Mn2CoAuSb2 (P-4m2)

This crystal was built from MnRhSb (F-43m) by replacing 50% of the Rh by Au in an ordered pattern, then replacing Rh by Co.

The geometry is from PBEsol (GPAW, 650 eV cutoff) under symmetry constraints. Values from the machine-learned potential MACE-MPA-0, r2SCAN (VASP) and mBEEF (VASP) follow a separate relaxation.

Computing times, on virtual CPUs of a shared Intel Xeon server
Method | k-points | One run
PBEsol (GPAW) | 8×8×6 | 2.2 min on 8 CPUs
r2SCAN (VASP) | 8×8×6 | not given
mBEEF (VASP) | 8×8×6 | not given
MACE-MPA-0 | n/a | under 1 s on 1 CPU
PBEsol+DMFT (w2dynamics) | 10×10×6 | not given
One run is the wall time to compute the 6-atom cell from scratch, at fixed geometry with those k-points, plus any analysis of its bands, orbitals and charges, which differs between methods. DMFT's k-points and times are for primitive cells, which can have fewer atoms, and one run covers its bands and all the iterations of its loop.

The formation energy's elemental references include antiferromagnetic fcc Mn. mBEEF is a meta-GGA that was fitted to molecules, solids and adsorption together. The density of states is a broadened average over interpolated bands, and can be 20% or more from the value at the Fermi level itself. The spins were started parallel, and another order may lie lower.

Property | PBEsol | MACE-MPA-0 | r2SCAN | mBEEF
Formation energy (eV/atom) | −0.001 | −0.085 | −0.226 | −0.311
Spin moment per atom (μB) | 1.33 | n/a | 1.38 | 1.37
Volume per atom (Å³) | 18.27 | 19.40 | 19.02 | 18.58
Bulk modulus (GPa) | n/a | 100 | n/a | n/a
Density of states at E_F (states/eV per atom) | 0.30 | n/a | 0.41 | 0.38

It has no band gap in PBEsol, and the states at the Fermi level are mainly Co d and Mn d. Dynamical mean-field theory (PBEsol+DMFT in w2dynamics; U = 7.3 eV and J = 0.88 eV on Co d; U = 6 eV and J = 0.76 eV on Mn d; a static U of 2 eV on Sb p) describes the paramagnet at 600 K. Such results depend on U and J, and some true Mott insulators stay metals. The paramagnet is a bad metal, in which d electrons of Mn scatter too strongly to form quasiparticles, so it has no mass enhancement. It has unscreened d moments of up to 3.7 μB.

At 0 K, MACE-MPA-0 finds no imaginary vibration in a supercell of 48 atoms.

data_Mn2CoAuSb2
_symmetry_space_group_name_H-M 'P-4m2'
_symmetry_Int_Tables_number 115
_cell_length_a 4.153
_cell_length_b 4.153
_cell_length_c 6.357
_cell_angle_alpha 90
_cell_angle_beta 90
_cell_angle_gamma 90
loop_
_atom_site_label
_atom_site_fract_x
_atom_site_fract_y
_atom_site_fract_z
Mn1 0 0.5 0.2255
Au1 0.5 0.5 0.5
Co1 0 0 0
Sb1 0.5 0 0.2187